HfTiZn (P4/nmm)

This crystal was built from HfNbAg (P4/nmm) by replacing Nb by Ti, then replacing Ag by Zn.

How was it computed?
The geometry is from r2SCAN (our DFT code, 500 eV cutoff) under symmetry constraints. Values from the hybrid HSE06 (our DFT code), PBEsol (our DFT code) and the machine-learned potential PET-OMAD-S follow a separate relaxation.

Computing times, on virtual CPUs of a shared AMD EPYC server
Method | k-points | One run
r2SCAN (our DFT code) | 12×12×4 | 61 s on 1 CPU
PBEsol (our DFT code) | 12×12×4 | 44 s on 1 CPU
MS2 (VASP) | 12×12×4 | not given
MS-PBEl (VASP) | 12×12×4 | not given
HSE06 (our DFT code) | 10×10×3 | 69 s on 4 CPUs
PET-OMAD-S | n/a | under 1 s on 1 CPU
One run is the wall time to compute the 6-atom cell from scratch, at fixed geometry with those k-points, plus any analysis of its bands, orbitals and charges, which differs between methods.

HSE06 tends to make a metal's bands too wide and its moments too large, so a GGA is often nearer to measurement. The density of states is a broadened average over interpolated bands, and can be 20% or more from the value at the Fermi level itself.

What does the calculation predict?
Property | Method and value
Formation energy (eV/atom) | r2SCAN gives 0.010, HSE06 gives 0.024, PBEsol gives −0.005, PET-OMAD-S gives −0.052
Volume per atom (Å³) | r2SCAN gives 17.94, HSE06 gives 18.37, PBEsol gives 17.44, PET-OMAD-S gives 17.49
Bulk modulus (GPa) | HSE06 gives 100, PBEsol gives 109
Density of states at E_F (states/eV per atom) | r2SCAN gives 1.22, HSE06 gives 0.49, PBEsol gives 1.25
Shear modulus (GPa) | HSE06 gives 45, PBEsol gives 23
Highest phonon at Γ (cm⁻¹) | r2SCAN gives 246, HSE06 gives 295, PBEsol gives 252, PET-OMAD-S gives 261

It has no band gap in r2SCAN, and the states at the Fermi level are mainly Ti d and Hf d. It has none in HSE06 either.

What is known of its stability?
At 0 K, r2SCAN finds no imaginary vibration at the zone centre, though PET-OMAD-S finds almost no stiffness against one strain.

Where are the atoms?
The crystal is tetragonal (P4/nmm). Its primitive cell in extended XYZ format, in Å:
6
Lattice="3.4339 0 0 0 3.4339 0 0 0 9.1265" pbc="T T T"
Ti 1.717 0 5.187
Ti 0 1.717 3.939
Zn 1.717 0 8.464
Zn 0 1.717 0.663
Hf 1.717 0 2.282
Hf 0 1.717 6.845